Monoclinic CoGeTe2 from first principles

CoGeTe2 was built from SnGeTe2 (Cm; itself made from GeTe by substitution) by replacing Sn by Co.

We optimised the atoms and lattice with plane-wave LDA in GPAW, keeping the symmetry. For comparison we relaxed it with the machine-learned potential MACE-MPA-0.

Computing times, on virtual CPUs of a shared server
Method | k-points | One run
LDA (GPAW) | 11×11×6 | 2.2 min on 4 CPUs
MACE-MPA-0 | n/a | under 1 s on 1 CPU
One run is the wall time to compute the 4-atom cell from scratch, at fixed geometry with those k-points, plus any analysis of its bands, orbitals and charges, which differs between methods.

The relaxed crystal lies within 0.1 Å of the higher symmetry R-3m. In a test of crystals so near a higher symmetry, about one in twenty had stopped over 1 meV per atom short of its minimum. The density of states is a broadened average over interpolated bands, and can be 20% or more from the value at the Fermi level itself. The properties listed below are for a state with no moment on Co. The Fermi velocity is from interpolated bands, which at times puts it 10 to 20% too low.

The crystal is monoclinic, C2/m (No. 12), with a = 6.572 Å, b = 3.784 Å, c = 6.785 Å, β = 108.7°. Its sites are Ge 2a (0, 0, 0); Co 2d (0, 1/2, 1/2); Te 4i (0.235, 0, 0.705).

Property | Method and value
Formation energy (eV/atom) | LDA gives 0.009, MACE-MPA-0 gives 0.037
Volume per atom (Å³) | LDA gives 19.98, MACE-MPA-0 gives 21.86
Bulk modulus (GPa) | MACE-MPA-0 gives 64
Density of states at E_F (states/eV per atom) | LDA gives 0.67
Mean Fermi velocity (10⁵ m/s) | LDA gives 5.7

It has no band gap in LDA, and the states at the Fermi level are mainly Co d. Local-orbital RPBE in the program SIESTA disagrees on the density of states at E_F, giving 0.89 states/eV per atom.

At 0 K, MACE-MPA-0 finds no imaginary vibration in a supercell of 16 atoms.